Crystal record: Ti12In2TlSn (P-6m2)

This crystal was modelled from Ti6InGa (P-6m2; itself made from Ti3In by substitution) by replacing 50% of the Ga by Sn in an ordered pattern, then replacing Ga by Tl.

The DFT code relaxed the cell in PBEsol, with the DFT code's soft PAW datasets, plane waves to 420 eV, Gaussian smearing of 0.1 eV. A copy was also relaxed with the machine-learned potential MACE-MPA-0 and r2SCAN.

Computing times, on virtual CPUs of a shared Intel Xeon (Granite Rapids) server
Method | k-points | One run
PBEsol | 6×6×3 | 2.1 min on 1 CPU
r2SCAN | 6×6×3 | 56 s on 1 CPU
MACE-MPA-0 | n/a | under 1 s on 1 CPU
One run is the wall time to compute the 16-atom cell from scratch, at fixed geometry with those k-points, plus any analysis of its bands, orbitals and charges, which differs between methods.

The density of states is a broadened average over interpolated bands, and can be 20% or more from the value at the Fermi level itself.

Property | Method and value
Formation energy (eV/atom) | PBEsol gives −0.194, MACE-MPA-0 gives −0.146, r2SCAN gives −0.191
Volume per atom (Å³) | PBEsol gives 17.46, MACE-MPA-0 gives 18.14, r2SCAN gives 17.96
Bulk modulus (GPa) | MACE-MPA-0 gives 111
Density of states within 0.4 eV of E_F (states/eV per atom) | PBEsol gives 1.20, r2SCAN gives 1.07
Highest phonon at Γ (cm⁻¹) | PBEsol gives 269, MACE-MPA-0 gives 190

It has no band gap in PBEsol, and the states at the Fermi level are mainly Ti d.

At 0 K, PBEsol finds no imaginary vibration at the zone centre.

The crystal is hexagonal (P-6m2). Its primitive cell in extended XYZ format, in Å:
16
Lattice="5.8395 0 0 -2.9198 5.0572 0 0 0 9.4622" pbc="T T T"
Ti 2.92 3.351 0.019
Ti 2.92 3.351 4.712
Ti 1.477 0.853 0.019
Ti 1.477 0.853 4.712
Ti 4.362 0.853 0.019
Ti 4.362 0.853 4.712
Ti 2.92 0.028 2.366
Ti 2.92 0.017 7.097
Ti 4.355 2.515 2.366
Ti 4.365 2.52 7.097
Ti 1.484 2.515 2.366
Ti 1.474 2.52 7.097
Sn 0 0 2.366
Tl 0 0 7.097
In 0 3.371 9.459
In 0 3.371 4.734